Relaxed structures: Sr2SnO4

In Sr2SnO4, every Sn atom was replaced by Si or Pb. Each began in the structure of Sr2SnO4, and the atoms and the lattice relaxed within its symmetry.

Sr2SnO4 (I4/mmm), unstable to distortion according to a learned potential, relaxed in BEEF-vdW (VASP):
{"group": "I4/mmm", "cell": {"a": 4.129, "c": 12.77}, "sites": [["O", "4c", 0, 0.5, 0], ["O", "4e", 0, 0, 0.1637], ["Sn", "2a", 0, 0, 0], ["Sr", "4e", 0, 0, 0.3538]]}

Sr2SnO4 (I4/mmm), unstable to distortion according to a learned potential, relaxed in revTPSS (VASP):
{"group": "I4/mmm", "cell": {"a": 4.083, "c": 12.66}, "sites": [["O", "4c", 0, 0.5, 0], ["O", "4e", 0, 0, 0.1638], ["Sn", "2a", 0, 0, 0], ["Sr", "4e", 0, 0, 0.3543]]}

Sr2SnO4 (I4/mmm), unstable to distortion according to a learned potential, relaxed in vdW-DF-C09 (SIESTA):
{"group": "I4/mmm", "cell": {"a": 4.091, "c": 12.616}, "sites": [["O", "4c", 0, 0.5, 0], ["O", "4e", 0, 0, 0.1653], ["Sn", "2a", 0, 0, 0], ["Sr", "4e", 0, 0, 0.3544]]}

Sr2SiO4 (I4/mmm), relaxed in BEEF-vdW (VASP):
{"group": "I4/mmm", "cell": {"a": 3.758, "c": 12.363}, "sites": [["O", "4c", 0, 0.5, 0], ["O", "4e", 0, 0, 0.1464], ["Si", "2a", 0, 0, 0], ["Sr", "4e", 0, 0, 0.3558]]}

Sr2SiO4 (I4/mmm), relaxed in revTPSS (VASP):
{"group": "I4/mmm", "cell": {"a": 3.72, "c": 12.28}, "sites": [["O", "4c", 0, 0.5, 0], ["O", "4e", 0, 0, 0.147], ["Si", "2a", 0, 0, 0], ["Sr", "4e", 0, 0, 0.3555]]}

Sr2SiO4 (I4/mmm), relaxed in vdW-DF-C09 (SIESTA):
{"group": "I4/mmm", "cell": {"a": 3.706, "c": 12.237}, "sites": [["O", "4c", 0, 0.5, 0], ["O", "4e", 0, 0, 0.1493], ["Si", "2a", 0, 0, 0], ["Sr", "4e", 0, 0, 0.3545]]}

Sr2PbO4 (I4/mmm), unstable to distortion according to a learned potential, relaxed in PBEsol (VASP):
{"group": "I4/mmm", "cell": {"a": 4.242, "c": 12.564}, "sites": [["O", "4c", 0, 0.5, 0], ["O", "4e", 0, 0, 0.1703], ["Pb", "2a", 0, 0, 0], ["Sr", "4e", 0, 0, 0.3562]]}

Sr2PbO4 (I4/mmm), unstable to distortion according to a learned potential, relaxed in BEEF-vdW (VASP):
{"group": "I4/mmm", "cell": {"a": 4.321, "c": 12.799}, "sites": [["O", "4c", 0, 0.5, 0], ["O", "4e", 0, 0, 0.1701], ["Pb", "2a", 0, 0, 0], ["Sr", "4e", 0, 0, 0.3559]]}

Sr2PbO4 (I4/mmm), unstable to distortion according to a learned potential, relaxed in revTPSS (VASP):
{"group": "I4/mmm", "cell": {"a": 4.281, "c": 12.674}, "sites": [["O", "4c", 0, 0.5, 0], ["O", "4e", 0, 0, 0.1704], ["Pb", "2a", 0, 0, 0], ["Sr", "4e", 0, 0, 0.3567]]}

Sr2PbO4 (I4/mmm), unstable to distortion according to a learned potential, relaxed in vdW-DF-C09 (SIESTA):
{"group": "I4/mmm", "cell": {"a": 4.27, "c": 12.645}, "sites": [["O", "4c", 0, 0.5, 0], ["O", "4e", 0, 0, 0.1714], ["Pb", "2a", 0, 0, 0], ["Sr", "4e", 0, 0, 0.3569]]}

Sr2PbO4 (I4/mmm), held on the lattice of Sr2SnO4, relaxed in HSE06 (VASP):
{"group": "I4/mmm", "cell": {"a": 4.06, "c": 12.613}, "sites": [["O", "4c", 0, 0.5, 0], ["O", "4e", 0, 0, 0.1693], ["Pb", "2a", 0, 0, 0], ["Sr", "4e", 0, 0, 0.3534]]}

Sr2PbO4 (I4/mmm), held on the lattice of Sr2SnO4, relaxed in PBEsol (VASP):
{"group": "I4/mmm", "cell": {"a": 4.063, "c": 12.555}, "sites": [["O", "4c", 0, 0.5, 0], ["O", "4e", 0, 0, 0.1708], ["Pb", "2a", 0, 0, 0], ["Sr", "4e", 0, 0, 0.3541]]}

Sr2PbO4 (I4/mmm), held on the lattice of Sr2SnO4, relaxed in r2SCAN (VASP):
{"group": "I4/mmm", "cell": {"a": 4.063, "c": 12.657}, "sites": [["O", "4c", 0, 0.5, 0], ["O", "4e", 0, 0, 0.1699], ["Pb", "2a", 0, 0, 0], ["Sr", "4e", 0, 0, 0.3536]]}

Sr2PbO4 (I4/mmm), held on the lattice of Sr2SnO4, relaxed in BEEF-vdW (VASP):
{"group": "I4/mmm", "cell": {"a": 4.129, "c": 12.77}, "sites": [["O", "4c", 0, 0.5, 0], ["O", "4e", 0, 0, 0.1704], ["Pb", "2a", 0, 0, 0], ["Sr", "4e", 0, 0, 0.3537]]}

Sr2PbO4 (I4/mmm), held on the lattice of Sr2SnO4, relaxed in revTPSS (VASP):
{"group": "I4/mmm", "cell": {"a": 4.083, "c": 12.66}, "sites": [["O", "4c", 0, 0.5, 0], ["O", "4e", 0, 0, 0.1709], ["Pb", "2a", 0, 0, 0], ["Sr", "4e", 0, 0, 0.3544]]}

Sr2PbO4 (I4/mmm), held on the lattice of Sr2SnO4, relaxed in vdW-DF-C09 (SIESTA):
{"group": "I4/mmm", "cell": {"a": 4.091, "c": 12.617}, "sites": [["O", "4c", 0, 0.5, 0], ["O", "4e", 0, 0, 0.1716], ["Pb", "2a", 0, 0, 0], ["Sr", "4e", 0, 0, 0.3547]]}
